Relaxed structures: TiTe2

In TiTe2, one Ti atom in 9 was replaced by Al, Sc or In. All runs used one cell of 27 atoms, in which the atoms and the lattice relaxed.

Al substituting for Ti in TiTe2 (P-3m1), 1 in 9, relaxed in r2SCAN+D3(BJ):
{"group": "R-3m", "cell": {"a": 11.417, "c": 19.559}, "sites": [["Al", "3a", 0, 0, 0], ["Te", "18h", 0.1087, 0.5543, 0.7507], ["Te", "18h", 0.1104, 0.2209, 0.4197], ["Te", "18h", 0.111, 0.5555, 0.4196], ["Ti", "6c", 0, 0, 0.3324], ["Ti", "18f", 0, 0.3365, 0]]}

Al substituting for Ti in TiTe2 (P-3m1), 1 in 9, relaxed in rVV10:
{"group": "R-3m", "cell": {"a": 11.585, "c": 19.669}, "sites": [["Al", "3a", 0, 0, 0], ["Te", "18h", 0.1072, 0.5536, 0.7512], ["Te", "18h", 0.1103, 0.2206, 0.4207], ["Te", "18h", 0.1111, 0.2222, 0.7538], ["Ti", "6c", 0, 0, 0.332], ["Ti", "18f", 0, 0.3375, 0]]}

Sc substituting for Ti in TiTe2 (P-3m1), 1 in 9, relaxed in r2SCAN+D3(BJ):
{"group": "R-3m", "cell": {"a": 11.435, "c": 19.579}, "sites": [["Sc", "3a", 0, 0, 0], ["Te", "18h", 0.1031, 0.5515, 0.7544], ["Te", "18h", 0.1105, 0.221, 0.4183], ["Te", "18h", 0.1106, 0.5553, 0.4195], ["Ti", "6c", 0, 0, 0.3323], ["Ti", "18f", 0, 0.3331, 0]]}

Sc substituting for Ti in TiTe2 (P-3m1), 1 in 9, relaxed in rVV10:
{"group": "R-3m", "cell": {"a": 11.586, "c": 19.726}, "sites": [["Sc", "3a", 0, 0, 0], ["Te", "18h", 0.1035, 0.5517, 0.755], ["Te", "18h", 0.1106, 0.2211, 0.4191], ["Te", "18h", 0.1107, 0.5553, 0.4201], ["Ti", "6c", 0, 0, 0.3323], ["Ti", "18f", 0, 0.3332, 0]]}

In substituting for Ti in TiTe2 (P-3m1), 1 in 9, relaxed in r2SCAN+D3(BJ):
{"group": "R-3m", "cell": {"a": 11.497, "c": 19.644}, "sites": [["In", "3a", 0, 0, 0], ["Te", "18h", 0.0952, 0.5476, 0.7534], ["Te", "18h", 0.1094, 0.2187, 0.4185], ["Te", "18h", 0.11, 0.555, 0.4194], ["Ti", "6c", 0, 0, 0.3306], ["Ti", "18f", 0, 0.3377, 0]]}

In substituting for Ti in TiTe2 (P-3m1), 1 in 9, relaxed in rVV10:
{"group": "R-3m", "cell": {"a": 11.677, "c": 19.712}, "sites": [["In", "3a", 0, 0, 0], ["Te", "18h", 0.0925, 0.5463, 0.754], ["Te", "18h", 0.1091, 0.2182, 0.4196], ["Te", "18h", 0.1101, 0.5551, 0.4204], ["Ti", "6c", 0, 0, 0.3301], ["Ti", "18f", 0, 0.339, 0]]}
